Relaxed structures: CuAlCl4

In CuAlCl4, one Al atom in 4 was replaced by Si, Sn or Hg. All runs used one cell of 24 atoms, in which the atoms and the lattice relaxed.

Si substituting for Al in CuAlCl4 (P-42c), 1 in 4, spin-polarized, relaxed in PBEsol (VASP):
24
Lattice="-0.1007 0.1267 7.6742 0.1007 -7.6742 -0.1267 10.0704 3.6447 -3.9028" pbc="T T T"
Cl 6.361 -4.157 -2.118
Cl 6.418 -0.058 -2.063
Al 7.55 1.784 -1.982
Cl 3.836 -2.122 -0.186
Cu 5.186 -0.258 -0.15
Cl 4.065 -6.052 -0.123
Cl 8.682 1.865 -0.14
Cl 8.771 -2.052 0.06
Cu 9.914 -0.048 0.06
Si 2.565 -5.412 1.443
Cl 6.299 -3.782 1.808
Al 7.55 -2.031 1.833
Cl 1.35 0.429 1.803
Cl 6.329 -0.258 1.854
Cl 1.065 -3.847 2.083
Cl 3.68 -5.646 3.276
Cl 8.801 -2.006 3.584
Cu 4.954 -3.791 3.682
Cl 3.678 -1.904 3.953
Cl 8.74 1.92 3.959
Al 2.465 -1.913 5.745
Cl 1.251 -0.121 5.735
Cl 1.194 -3.657 5.827
Cu -0.024 0.149 7.623

Sn substituting for Al in CuAlCl4 (P-42c), 1 in 4, spin-polarized, relaxed in PBEsol (VASP):
24
Lattice="0.1118 0.229 7.713 -0.1127 -7.7063 -0.2292 10.2739 3.8764 -3.6052" pbc="T T T"
Cl 6.501 -3.846 -1.894
Cl 6.485 0.192 -1.794
Al 7.694 1.983 -1.761
Cl 3.794 -1.858 -0.285
Cu 5.033 0.096 -0.034
Cl 8.901 2.011 0.03
Cl 3.769 -5.771 0.196
Cl 8.981 -1.709 0.219
Cl 1.06 -0.339 1.609
Cl 1.231 -4.09 1.904
Cl 6.436 -3.47 1.949
Al 7.688 -1.709 1.936
Cl 6.395 0.007 1.925
Sn 2.509 -6.206 2.32
Cu 0.066 -3.636 3.738
Cl 8.944 -1.714 3.694
Cl 3.878 -1.584 3.939
Cu 10.201 3.989 3.917
Cu 5.293 -3.457 3.954
Cl 8.888 2.118 4.076
Cl 4.045 -5.255 4.177
Cl 1.339 0.121 5.644
Cl 1.312 -3.369 5.691
Al 2.608 -1.64 5.7

Hg substituting for Al in CuAlCl4 (P-42c), 1 in 4, spin-polarized, relaxed in PBEsol (VASP):
{"group": "F222", "cell": {"a": 10.903, "b": 11.465, "c": 19.279}, "sites": [["Al", "4a", 0, 0, 0], ["Al", "4b", 0, 0, 0.5], ["Al", "4c", 0.25, 0.25, 0.25], ["Cl", "16k", 0.1153, 0.1073, 0.9351], ["Cl", "16k", 0.1175, 0.1173, 0.4427], ["Cl", "16k", 0.1195, 0.1145, 0.6803], ["Cl", "16k", 0.1343, 0.1421, 0.1854], ["Cu", "16k", 0.2451, 0.0082, 0.3718], ["Hg", "4d", 0.25, 0.25, 0.75]]}
